Computed properties of GeSi7C2 (R3m)

The starting structure is that of Si (Fd-3m), with 1/10 of the Si replaced by Ge and 1/5 of the Si replaced by C in one ordered arrangement.

VASP relaxed the cell in r2SCAN, with PBE PAW potentials (C, Si, Ge_d), a 520 eV cutoff, Gaussian smearing of 0.1 eV. A copy was also relaxed with the machine-learned potential SevenNet-0.

Computing times, on virtual CPUs of a shared AMD EPYC server
Method | k-points | One run
r2SCAN (VASP) | 10×10×10 | 3.5 min on 4 CPUs
HSE06 (VASP) | 10×10×10 | 2.7 h on 16 CPUs
SevenNet-0 | n/a | under 1 s on 1 CPU
One run is the wall time to compute the 10-atom cell from scratch, at fixed geometry with those k-points, plus any analysis of its bands, orbitals and charges, which differs between methods. HSE06 (VASP) takes its exact exchange from every second k-point along each axis.

The formation energy's elemental references include diamond-cubic C. The density of states is a broadened average over interpolated bands, and can be 20% or more from the value at the Fermi level itself.

Method | Formation energy (eV/atom) | Volume per atom (Å³) | Bulk modulus (GPa) | Density of states at E_F (states/eV per atom)
r2SCAN | 0.315 | 16.39 | n/a | 0.07
SevenNet-0 | 0.286 | 16.21 | 103 | n/a

It has no band gap in r2SCAN.

At 0 K, SevenNet-0 finds no imaginary vibration in a supercell of 40 atoms. In r2SCAN it is unstable against its elements.

data_GeSi7C2
_symmetry_space_group_name_H-M 'R3m'
_symmetry_Int_Tables_number 160
_cell_length_a 3.573
_cell_length_b 3.573
_cell_length_c 44.482
_cell_angle_alpha 90
_cell_angle_beta 90
_cell_angle_gamma 120
loop_
_atom_site_label
_atom_site_fract_x
_atom_site_fract_y
_atom_site_fract_z
C1 0 0 0.6951
C2 0 0 0.3031
Si1 0 0 0.0409
Si2 0 0 0.4473
Si3 0 0 0.0935
Si4 0 0 0.8537
Si5 0 0 0.4998
Si6 0 0 0.2604
Si7 0 0 0.9061
Ge1 0 0 0.6502